Crystal record: CTi3O8 (P3m1)

This crystal was modelled from GeSi3O8 (P3m1; itself made from SiO2 by substitution) by replacing Ge by Zr, then replacing Si by Ti, then replacing Zr by C.

Method
VASP relaxed the cell in PBE, with PBE PAW potentials (C, O, Ti_sv), a 520 eV cutoff, Gaussian smearing of 0.02 eV. That geometry also served for the hybrid HSEsol (VASP). A copy was also relaxed with the machine-learned potential SevenNet-l3i5.

Computing times, on virtual CPUs of a shared server
Method | k-points | One run
PBE (VASP) | 5×5×3 | not given
r2SCAN (Quantum ESPRESSO) | 5×5×3 | 15 min on 6 CPUs
HSEsol (VASP) | 3×3×2 | not given
SevenNet-l3i5 | n/a | under 1 s on 1 CPU
One run is the wall time to compute the 12-atom cell from scratch, at fixed geometry with those k-points, plus any analysis of its bands, orbitals and charges, which differs between methods.

A machine-learned potential finds that this structure, once disturbed, distorts and gains at least 46 meV per atom. The formation energy's elemental references include diamond-cubic C.

Structure
The crystal is trigonal (P3m1). Its primitive cell in extended XYZ format, in Å:
12
Lattice="5.4658 0 0 -2.7329 4.7335 0 0 0 9.3652" pbc="T T T"
O 1.366 0.789 9.276
O 2.733 3.391 4.8
O 4.303 0.671 4.8
O 4.099 0.789 9.276
O 0 0 6.629
O 2.733 1.578 2.575
O 1.162 0.671 4.8
O 2.733 3.156 9.276
Ti 0 0 8.453
Ti 2.733 1.578 4.373
Ti 2.733 1.578 0.734
C 0 0 5.247

Stability
At 0 K, PBE finds it unstable, with imaginary vibration at the zone centre (down to 159i cm⁻¹).

Properties
Property | Method and value
Band gap (eV) | PBE gives 2.67, HSEsol gives 4.20
Formation energy (eV/atom) | PBE gives −2.454, SevenNet-l3i5 gives −2.431
Volume per atom (Å³) | PBE gives 20.19, SevenNet-l3i5 gives 20.15
Harmonic-mean electron mass (m_e) | PBE gives 1.305
Harmonic-mean hole mass (m_e) | PBE gives 1.77

In PBE the gap is direct; the valence edge is mainly O p; the conduction edge is mainly Ti d. The tight-binding model GFN1-xTB disagrees on the volume per atom, giving 17.79 Å³.